Relaxed structures: ZrIr3

Biaxial strain was applied to ZrIr3 in the (001) plane. Positive strain is tensile. The atoms and the rest of the lattice relaxed, so that the only stress is the imposed one.

ZrIr3 (Pm-3m), -0.5% biaxial strain in the (001) plane, relaxed in PBE (VASP):
{"group": "P4/mmm", "cell": {"a": 3.958, "c": 3.998}, "sites": [["Ir", "1c", 0.5, 0.5, 0], ["Ir", "2e", 0, 0.5, 0.5], ["Zr", "1a", 0, 0, 0]]}

ZrIr3 (Pm-3m), +0.5% biaxial strain in the (001) plane, relaxed in PBE (VASP):
{"group": "P4/mmm", "cell": {"a": 3.998, "c": 3.958}, "sites": [["Ir", "1c", 0.5, 0.5, 0], ["Ir", "2e", 0, 0.5, 0.5], ["Zr", "1a", 0, 0, 0]]}

ZrIr3 (Pm-3m), +1% biaxial strain in the (001) plane, relaxed in PBE (VASP):
{"group": "P4/mmm", "cell": {"a": 4.018, "c": 3.938}, "sites": [["Ir", "1c", 0.5, 0.5, 0], ["Ir", "2e", 0, 0.5, 0.5], ["Zr", "1a", 0, 0, 0]]}

ZrIr3 (Pm-3m), +1% biaxial strain in the (001) plane, relaxed in r2SCAN (VASP):
{"group": "P4/mmm", "cell": {"a": 4.0, "c": 3.922}, "sites": [["Ir", "1c", 0.5, 0.5, 0], ["Ir", "2e", 0, 0.5, 0.5], ["Zr", "1a", 0, 0, 0]]}

ZrIr3 (Pm-3m), +1% biaxial strain in the (001) plane, other dimensions held, relaxed in PBE (VASP):
{"group": "P4/mmm", "cell": {"a": 4.018, "c": 3.978}, "sites": [["Ir", "1c", 0.5, 0.5, 0], ["Ir", "2e", 0, 0.5, 0.5], ["Zr", "1a", 0, 0, 0]]}
